Crystal record: As2Se5 (Fdd2)

This crystal was derived from P2O5 (Fdd2) by replacing O by Se, then replacing P by As.

The geometry is from PBEsol (GPAW, 550 eV cutoff) under symmetry constraints. Single-point runs followed with the hybrid HSE03 (VASP). Values from the machine-learned potential PET-OMAD-S follow a separate relaxation.

Computing times, on virtual CPUs of a shared server
Method | k-points | One run
PBEsol (GPAW) | 4×4×4 | 4.6 min on 6 CPUs
MS2 (VASP) | 4×4×4 | not given
HSE03 (VASP) | 2×2×2 | not given
PET-OMAD-S | n/a | under 1 s on 1 CPU
One run is the wall time to compute the 14-atom cell from scratch, at fixed geometry with those k-points, plus any analysis of its bands, orbitals and charges, which differs between methods.

An atom moved by 1.4 Å as the cell relaxed, so its bonds may not be those that it was built with. The HSE03 k-mesh misses a band edge, which was reached by a step of 0.48 eV along the PBEsol bands.

The crystal is orthorhombic (Fdd2). Its primitive cell in fractional coordinates:
a, b, c = 6.199, 6.199, 11.944 Å; α, β, γ = 99.73°, 80.27°, 69.57°
Se 0.0225 0.5525 0.8786
Se 0.3261 0.0989 0.1214
Se 0.6975 0.2275 0.3786
Se 0.1511 0.9239 0.6214
Se 0.169 0.331 0.5
Se 0.919 0.081 0
Se 0.7484 0.1715 0.6742
Se 0.5026 0.5774 0.3258
Se 0.0785 0.5016 0.1742
Se 0.6726 0.7474 0.8258
As 0.5452 0.1535 0.9457
As 0.7922 0.5091 0.0543
As 0.0965 0.7048 0.4457
As 0.7409 0.4578 0.5543

At 0 K, local-orbital rev-vdW-DF2 in the program CP2K finds no imaginary vibration at the zone centre.

Method | Band gap (eV) | Formation energy (eV/atom) | Volume per atom (Å³) | Bulk modulus (GPa)
PBEsol | 1.38 | 0.016 | 29.35 | n/a
HSE03 | 2.06 | n/a | n/a | n/a
PET-OMAD-S | n/a | 0.018 | 28.98 | 6

In PBEsol the gap is indirect; the valence edge is mainly Se p; the conduction edge is mainly Se p.